Relaxed structures: WSSe

The S and Se atoms of WSSe were arranged in different patterns on the sites that they share. All patterns used one cell of 12 atoms with 8 of these sites, and the atoms and the lattice relaxed.

WSSe (P-3m1), P-3m1 order with 15% unlike pairs, relaxed in rev-vdW-DF2 (VASP):
{"group": "P-3m1", "cell": {"a": 3.233, "c": 25.513}, "sites": [["S", "2d", "1/3", "2/3", 0.3184], ["S", "2d", "1/3", "2/3", 0.4404], ["Se", "2d", "1/3", "2/3", 0.8034], ["Se", "2d", "1/3", "2/3", 0.9377], ["W", "2d", "1/3", "2/3", 0.1295], ["W", "2d", "1/3", "2/3", 0.6206]]}

WSSe (P-3m1), P-3m1 order with 10% unlike pairs, relaxed in rev-vdW-DF2 (VASP):
{"group": "P-3m1", "cell": {"a": 3.235, "c": 12.757}, "sites": [["S", "2d", "1/3", "2/3", 0.381], ["Se", "2d", "1/3", "2/3", 0.1251], ["W", "2d", "1/3", "2/3", 0.74]]}
